Relaxed structures: InGaAlP3

Films of InGaAlP3 with (110) faces were cut to different thicknesses. Each has the bulk's composition, and bare surfaces. Indices refer to the conventional cell of the ordered crystal (C2221). On the tetragonal axes of the simpler crystal in which Al and Ga aren't told apart, (110) is of the type {112}. The in-plane lattice was held at the bulk's, and all atoms relaxed.

The (110) surface of InGaAlP3 (C2221), 5.3 Å film, relaxed in PBEsol:
12
Lattice="5.5859 0 0 0 8.8683 0 0 0 17.4605" pbc="T T F"
In 1.832 8.172 5.463
P 3.644 2.683 7.325
P 2.025 1.198 7.506
P 2.173 6.384 7.701
Ga 5.534 1.933 8.644
Al 2.946 8.326 8.7
Ga 2.741 4.285 8.816
Al 0.153 6.761 8.761
P 4.966 8.703 9.759
P 4.818 5.02 9.955
P 0.851 3.535 10.135
In 4.625 6.914 11.997

The (110) surface of InGaAlP3 (C2221), 10.6 Å film, relaxed in PBEsol:
24
Lattice="5.5859 0 0 0 8.8683 0 0 0 22.7626" pbc="T T F"
P 0.926 1.522 6.41
Al 0.863 3.802 7.415
P 4.12 3.451 7.46
In 2.33 8.618 7.475
P 1.624 6.048 8.011
Ga 5.282 1.647 8.427
Ga 3.03 4.511 9.222
P 4.083 8.765 9.294
In 0.084 6.827 9.892
P 1.372 2.711 9.989
Al 2.811 1.028 10.95
P 4.197 5.181 11.103
P 1.404 8.141 11.659
Al 0.018 3.427 11.813
P 4.165 1.743 12.774
In 2.877 6.496 12.871
P 1.29 4.557 13.469
Ga 0.237 8.812 13.541
Ga 2.489 2.808 14.336
P 4.417 7.275 14.751
Al 3.656 0.652 15.348
P 1.327 1.003 15.302
In 5.123 4.704 15.288
P 3.719 2.933 16.352

The (110) surface of InGaAlP3 (C2221), 15.9 Å film, relaxed in PBEsol:
36
Lattice="5.5859 0 0 0 8.8683 0 0 0 28.0647" pbc="T T F"
P 0.919 1.506 6.413
P 4.118 3.431 7.395
Al 0.862 3.79 7.436
In 2.313 8.593 7.47
P 1.645 6.04 8.044
Ga 5.253 1.637 8.416
Ga 3.082 4.474 9.189
P 4.045 8.775 9.314
In 0.11 6.906 9.904
P 1.367 2.697 9.976
Al 2.752 0.997 10.983
P 4.274 5.178 11.035
Al 0.059 3.435 11.818
P 1.329 8.15 11.789
P 4.182 1.783 12.738
In 2.771 6.301 12.722
P 1.428 4.312 13.527
Ga 5.575 0.052 13.585
Ga 2.782 2.639 14.48
P 4.221 7.247 14.537
P 1.389 0.908 15.327
In 5.564 5.258 15.343
Al 2.852 8.124 16.247
P 4.122 3.409 16.275
P 1.481 6.381 17.029
Al 5.545 1.694 17.082
P 4.16 8.862 18.089
In 2.903 4.653 18.161
P 1.252 2.784 18.751
Ga 0.289 7.085 18.876
Ga 2.46 1.054 19.649
P 4.438 5.52 20.021
In 5.106 2.966 20.595
Al 3.655 7.769 20.629
P 1.325 8.128 20.67
P 3.712 1.185 21.652
